Relaxed structures: HfSTe

In a sheet of HfSTe, a fraction x of the Te atoms was replaced by Se. Every composition used one cell of 9 atoms with 3 of these sites, and the atoms and the in-plane lattice relaxed.

A sheet of HfSTe, relaxed in PBE (GPAW) (doubtful: the k-mesh, or the interpolation on it, may be too coarse):
9
Lattice="5.6682 -3.2725 0 0 6.5451 0 0 0 16.3584" pbc="T T F"
S 1.889 -1.091 6.582
S 0 2.182 6.582
S 3.779 2.182 6.582
Hf 0 0 7.895
Hf 3.779 0 7.895
Hf 1.889 3.273 7.895
Te 3.779 -2.182 9.818
Te 1.889 1.091 9.818
Te 0 4.363 9.818

A sheet of Hf3S3Te2Se, relaxed in PBE (GPAW):
9
Lattice="5.6681 -3.2725 0 0 6.5449 0 0 0 16.1708" pbc="T T F"
S 5.645 -1.077 6.499
S 3.802 2.195 6.499
S 1.889 5.427 6.499
Hf 0.026 0.015 7.826
Hf 3.753 0.015 7.826
Hf 1.889 3.243 7.826
Se 1.889 1.091 9.433
Te 3.779 -2.182 9.731
Te 0 4.363 9.731

A sheet of Hf3S3TeSe2, relaxed in PBE (GPAW):
9
Lattice="5.6151 -3.2419 0 0 6.4838 0 0 0 16.1402" pbc="T T F"
S 3.765 2.149 6.491
S 0 2.187 6.491
S 1.85 5.39 6.491
Hf 0 0.028 7.853
Hf 3.719 -0.014 7.853
Hf 1.896 3.228 7.853
Se 3.743 -2.161 9.472
Se 1.872 1.081 9.472
Te 0 4.323 9.767
